Relaxed structures: MnNi3Te2Se2

In MnNi3Te2Se2, every Ni atom was replaced by Co, Cu or Zn. Each began in the structure of MnNi3Te2Se2, and the atoms and the lattice relaxed within its symmetry.

MnNi3Te2Se2 (Cmm2), relaxed in HSE06:
{"group": "Cmm2", "cell": {"a": 7.669, "b": 7.791, "c": 5.484}, "sites": [["Mn", "2b", 0, 0.5, 0.4948], ["Ni", "2b", 0, 0.5, 0.0116], ["Ni", "4c", 0.25, 0.25, 0.484], ["Se", "4e", 0, 0.2643, 0.2585], ["Te", "4d", 0.2401, 0, 0.7543]]}

MnCo3Te2Se2 (Cmm2), spin-polarized, relaxed in r2SCAN (doubtful):
{"group": "Cmm2", "cell": {"a": 7.94, "b": 7.947, "c": 5.702}, "sites": [["Co", "2b", 0, 0.5, 0.9767], ["Co", "4c", 0.25, 0.25, 0.5228], ["Mn", "2b", 0, 0.5, 0.5055], ["Se", "4d", 0.2406, 0, 0.7568], ["Te", "4e", 0, 0.2261, 0.2294]]}

MnCu3Te2Se2 (Cmm2), spin-polarized, relaxed in r2SCAN:
{"group": "Cmm2", "cell": {"a": 7.994, "b": 8.163, "c": 5.701}, "sites": [["Cu", "2b", 0, 0.5, 0.0075], ["Cu", "4c", 0.25, 0.25, 0.4848], ["Mn", "2b", 0, 0.5, 0.4979], ["Se", "4e", 0, 0.2603, 0.2528], ["Te", "4d", 0.2318, 0, 0.7597]]}

MnCu3Te2Se2 (Cmm2), spin-polarized, relaxed in HSE06:
{"group": "Cmm2", "cell": {"a": 8.093, "b": 8.222, "c": 5.734}, "sites": [["Cu", "2b", 0, 0.5, 0.0086], ["Cu", "4c", 0.25, 0.25, 0.4814], ["Mn", "2b", 0, 0.5, 0.5001], ["Se", "4e", 0, 0.2587, 0.2531], ["Te", "4d", 0.2301, 0, 0.7612]]}

MnZn3Te2Se2 (Cmm2), spin-polarized, not the ground state, relaxed in r2SCAN:
{"group": "Cmm2", "cell": {"a": 8.304, "b": 8.55, "c": 5.879}, "sites": [["Mn", "2b", 0, 0.5, 0.5012], ["Se", "4e", 0, 0.2588, 0.2472], ["Te", "4d", 0.2277, 0, 0.7628], ["Zn", "2b", 0, 0.5, 0.0025], ["Zn", "4c", 0.25, 0.25, 0.4881]]}

MnZn3Te2Se2 (Cmm2), spin-polarized, not the ground state, relaxed in HSE06:
{"group": "Cmm2", "cell": {"a": 8.359, "b": 8.645, "c": 5.949}, "sites": [["Mn", "2b", 0, 0.5, 0.5008], ["Se", "4e", 0, 0.2608, 0.2489], ["Te", "4d", 0.2288, 0, 0.7606], ["Zn", "2b", 0, 0.5, 0.0033], ["Zn", "4c", 0.25, 0.25, 0.4883]]}

MnZn3Te2Se2 (Cmm2), held on the lattice of MnNi3Te2Se2, spin-polarized, relaxed in PBEsol:
{"group": "Cmm2", "cell": {"a": 7.632, "b": 7.697, "c": 5.421}, "sites": [["Mn", "2b", 0, 0.5, 0.5006], ["Se", "4e", 0, 0.2317, 0.226], ["Te", "4d", 0.2108, 0, 0.7861], ["Zn", "2b", 0, 0.5, 0.0043], ["Zn", "4c", 0.25, 0.25, 0.4855]]}

MnZn3Te2Se2 (Cmm2), held on the lattice of MnNi3Te2Se2, spin-polarized, relaxed in r2SCAN:
{"group": "Cmm2", "cell": {"a": 7.717, "b": 7.797, "c": 5.49}, "sites": [["Mn", "2b", 0, 0.5, 0.5014], ["Se", "4e", 0, 0.2357, 0.2295], ["Te", "4d", 0.2135, 0, 0.7823], ["Zn", "2b", 0, 0.5, 0.0035], ["Zn", "4c", 0.25, 0.25, 0.4857]]}

MnZn3Te2Se2 (Cmm2), held on the lattice of MnNi3Te2Se2, spin-polarized, relaxed in HSE06:
{"group": "Cmm2", "cell": {"a": 7.667, "b": 7.792, "c": 5.484}, "sites": [["Mn", "2b", 0, 0.5, 0.5008], ["Se", "4e", 0, 0.2341, 0.2273], ["Te", "4d", 0.2118, 0, 0.7838], ["Zn", "2b", 0, 0.5, 0.0042], ["Zn", "4c", 0.25, 0.25, 0.4865]]}
